Relaxed structures: Cu3N

In Cu3N, one Cu atom in 24 was replaced by V, Hf or Ir. All runs used one cell of 32 atoms, in which the atoms and the lattice relaxed.

V substituting for Cu in Cu3N (Pm-3m), 1 in 24, spin-polarized, relaxed in r2SCAN (our DFT code):
{"group": "P4/mmm", "cell": {"a": 7.587, "c": 7.594}, "sites": [["Cu", "1b", 0, 0, 0.5], ["Cu", "1c", 0.5, 0.5, 0], ["Cu", "1d", 0.5, 0.5, 0.5], ["Cu", "2e", 0, 0.5, 0.5], ["Cu", "2f", 0, 0.5, 0], ["Cu", "8s", 0, 0.252, 0.2505], ["Cu", "8t", 0.2503, 0.5, 0.2506], ["N", "2g", 0, 0, 0.2541], ["N", "2h", 0.5, 0.5, 0.2497], ["N", "4i", 0, 0.5, 0.251], ["V", "1a", 0, 0, 0]]}

V substituting for Cu in Cu3N (Pm-3m), 1 in 24, spin-polarized, relaxed in PBEsol (our DFT code):
{"group": "P4/mmm", "cell": {"a": 7.548, "c": 7.532}, "sites": [["Cu", "1b", 0, 0, 0.5], ["Cu", "1c", 0.5, 0.5, 0], ["Cu", "1d", 0.5, 0.5, 0.5], ["Cu", "2e", 0, 0.5, 0.5], ["Cu", "2f", 0, 0.5, 0], ["Cu", "8s", 0, 0.2521, 0.2427], ["Cu", "8t", 0.2503, 0.5, 0.2516], ["N", "2g", 0, 0, 0.2531], ["N", "2h", 0.5, 0.5, 0.2496], ["N", "4i", 0, 0.5, 0.2516], ["V", "1a", 0, 0, 0]]}

V substituting for Cu in Cu3N (Pm-3m), 1 in 24, spin-polarized, relaxed in BEEF-vdW (VASP) (doubtful):
{"group": "P4/mmm", "cell": {"a": 7.78, "c": 7.718}, "sites": [["Cu", "1b", 0, 0, 0.5], ["Cu", "1c", 0.5, 0.5, 0], ["Cu", "1d", 0.5, 0.5, 0.5], ["Cu", "2e", 0, 0.5, 0.5], ["Cu", "2f", 0, 0.5, 0], ["Cu", "8s", 0, 0.2525, 0.2383], ["Cu", "8t", 0.2503, 0.5, 0.2522], ["N", "2g", 0, 0, 0.2511], ["N", "2h", 0.5, 0.5, 0.2496], ["N", "4i", 0, 0.5, 0.2521], ["V", "1a", 0, 0, 0]]}

V substituting for Cu in Cu3N (Pm-3m), 1 in 24, spin-polarized, relaxed in r2SCAN+rVV10 (our DFT code):
{"group": "P4/mmm", "cell": {"a": 7.56, "c": 7.57}, "sites": [["Cu", "1b", 0, 0, 0.5], ["Cu", "1c", 0.5, 0.5, 0], ["Cu", "1d", 0.5, 0.5, 0.5], ["Cu", "2e", 0, 0.5, 0.5], ["Cu", "2f", 0, 0.5, 0], ["Cu", "8s", 0, 0.2519, 0.2509], ["Cu", "8t", 0.2503, 0.5, 0.2505], ["N", "2g", 0, 0, 0.2542], ["N", "2h", 0.5, 0.5, 0.2498], ["N", "4i", 0, 0.5, 0.251], ["V", "1a", 0, 0, 0]]}

Hf substituting for Cu in Cu3N (Pm-3m), 1 in 24, relaxed in r2SCAN (our DFT code):
{"group": "Amm2", "cell": {"a": 7.511, "b": 11.147, "c": 10.272}, "sites": [["Cu", "2a", 0, 0, 0.2539], ["Cu", "2a", 0, 0, 0.7321], ["Cu", "2b", 0.5, 0, 0.7247], ["Cu", "4d", 0, 0.2258, 0.0145], ["Cu", "4e", 0.5, 0.2263, 0.4691], ["Cu", "8f", 0.2033, 0.1512, 0.3701], ["Cu", "8f", 0.2555, 0.1151, 0.8719], ["Cu", "8f", 0.2562, 0.1326, 0.6174], ["Cu", "8f", 0.2698, 0.1147, 0.1337], ["Hf", "2b", 0.5, 0, 0.362], ["N", "4c", 0.2496, 0, 0.7348], ["N", "4c", 0.2546, 0, 0.272], ["N", "8f", 0.2499, 0.2314, 0.0051]]}

Hf substituting for Cu in Cu3N (Pm-3m), 1 in 24, relaxed in PBEsol (our DFT code):
{"group": "Amm2", "cell": {"a": 7.449, "b": 11.008, "c": 10.165}, "sites": [["Cu", "2a", 0, 0, 0.235], ["Cu", "2a", 0, 0, 0.7339], ["Cu", "2b", 0.5, 0, 0.7255], ["Cu", "4d", 0, 0.2208, 0.0224], ["Cu", "4e", 0.5, 0.236, 0.4784], ["Cu", "8f", 0.1937, 0.1494, 0.3689], ["Cu", "8f", 0.2538, 0.1168, 0.8713], ["Cu", "8f", 0.2544, 0.1294, 0.6151], ["Cu", "8f", 0.2904, 0.1164, 0.1338], ["Hf", "2b", 0.5, 0, 0.3616], ["N", "4c", 0.2495, 0, 0.7363], ["N", "4c", 0.2524, 0, 0.2714], ["N", "8f", 0.249, 0.2338, 0.0041]]}

Hf substituting for Cu in Cu3N (Pm-3m), 1 in 24, relaxed in BEEF-vdW (VASP):
{"group": "Amm2", "cell": {"a": 7.778, "b": 11.053, "c": 10.862}, "sites": [["Cu", "2a", 0, 0, 0.2372], ["Cu", "2a", 0, 0, 0.7473], ["Cu", "2b", 0.5, 0, 0.746], ["Cu", "4d", 0, 0.2382, 0.0095], ["Cu", "4e", 0.5, 0.2067, 0.4639], ["Cu", "8f", 0.2108, 0.1343, 0.3782], ["Cu", "8f", 0.2539, 0.1285, 0.6258], ["Cu", "8f", 0.2551, 0.1212, 0.8769], ["Cu", "8f", 0.2637, 0.1225, 0.1281], ["Hf", "2b", 0.5, 0, 0.3067], ["N", "4c", 0.2426, 0, 0.2572], ["N", "4c", 0.25, 0, 0.7474], ["N", "8f", 0.2494, 0.2432, 0.0042]]}

Hf substituting for Cu in Cu3N (Pm-3m), 1 in 24, relaxed in r2SCAN+rVV10 (our DFT code):
{"group": "Amm2", "cell": {"a": 7.458, "b": 11.15, "c": 10.158}, "sites": [["Cu", "2a", 0, 0, 0.2517], ["Cu", "2a", 0, 0, 0.7294], ["Cu", "2b", 0.5, 0, 0.7197], ["Cu", "4d", 0, 0.2222, 0.0174], ["Cu", "4e", 0.5, 0.2295, 0.469], ["Cu", "8f", 0.199, 0.1526, 0.369], ["Cu", "8f", 0.2556, 0.1332, 0.6162], ["Cu", "8f", 0.2557, 0.1144, 0.8714], ["Cu", "8f", 0.2772, 0.1138, 0.1347], ["Hf", "2b", 0.5, 0, 0.3704], ["N", "4c", 0.2497, 0, 0.7331], ["N", "4c", 0.2566, 0, 0.2747], ["N", "8f", 0.2502, 0.2301, 0.0052]]}

Ir substituting for Cu in Cu3N (Pm-3m), 1 in 24, spin-polarized, relaxed in r2SCAN (our DFT code):
{"group": "P4/mmm", "cell": {"a": 7.592, "c": 7.61}, "sites": [["Cu", "1b", 0, 0, 0.5], ["Cu", "1c", 0.5, 0.5, 0], ["Cu", "1d", 0.5, 0.5, 0.5], ["Cu", "2e", 0, 0.5, 0.5], ["Cu", "2f", 0, 0.5, 0], ["Cu", "8s", 0, 0.2509, 0.2472], ["Cu", "8t", 0.2501, 0.5, 0.2506], ["Ir", "1a", 0, 0, 0], ["N", "2g", 0, 0, 0.2599], ["N", "2h", 0.5, 0.5, 0.2499], ["N", "4i", 0, 0.5, 0.2503]]}

Ir substituting for Cu in Cu3N (Pm-3m), 1 in 24, spin-polarized, relaxed in PBEsol (our DFT code) (doubtful):
{"group": "P4/mmm", "cell": {"a": 7.545, "c": 7.563}, "sites": [["Cu", "1b", 0, 0, 0.5], ["Cu", "1c", 0.5, 0.5, 0], ["Cu", "1d", 0.5, 0.5, 0.5], ["Cu", "2e", 0, 0.5, 0.5], ["Cu", "2f", 0, 0.5, 0], ["Cu", "8s", 0, 0.251, 0.2453], ["Cu", "8t", 0.2501, 0.5, 0.251], ["Ir", "1a", 0, 0, 0], ["N", "2g", 0, 0, 0.26], ["N", "2h", 0.5, 0.5, 0.2499], ["N", "4i", 0, 0.5, 0.2504]]}

Ir substituting for Cu in Cu3N (Pm-3m), 1 in 24, spin-polarized, relaxed in BEEF-vdW (VASP):
{"group": "P4/mmm", "cell": {"a": 7.76, "c": 7.756}, "sites": [["Cu", "1b", 0, 0, 0.5], ["Cu", "1c", 0.5, 0.5, 0], ["Cu", "1d", 0.5, 0.5, 0.5], ["Cu", "2e", 0, 0.5, 0.5], ["Cu", "2f", 0, 0.5, 0], ["Cu", "8s", 0, 0.2512, 0.244], ["Cu", "8t", 0.2501, 0.5, 0.2513], ["Ir", "1a", 0, 0, 0], ["N", "2g", 0, 0, 0.259], ["N", "2h", 0.5, 0.5, 0.2498], ["N", "4i", 0, 0.5, 0.2505]]}

Ir substituting for Cu in Cu3N (Pm-3m), 1 in 24, spin-polarized, relaxed in r2SCAN+rVV10 (our DFT code):
{"group": "P4/mmm", "cell": {"a": 7.563, "c": 7.587}, "sites": [["Cu", "1b", 0, 0, 0.5], ["Cu", "1c", 0.5, 0.5, 0], ["Cu", "1d", 0.5, 0.5, 0.5], ["Cu", "2e", 0, 0.5, 0.5], ["Cu", "2f", 0, 0.5, 0], ["Cu", "8s", 0, 0.2509, 0.2478], ["Cu", "8t", 0.2501, 0.5, 0.2505], ["Ir", "1a", 0, 0, 0], ["N", "2g", 0, 0, 0.2601], ["N", "2h", 0.5, 0.5, 0.2499], ["N", "4i", 0, 0.5, 0.2502]]}
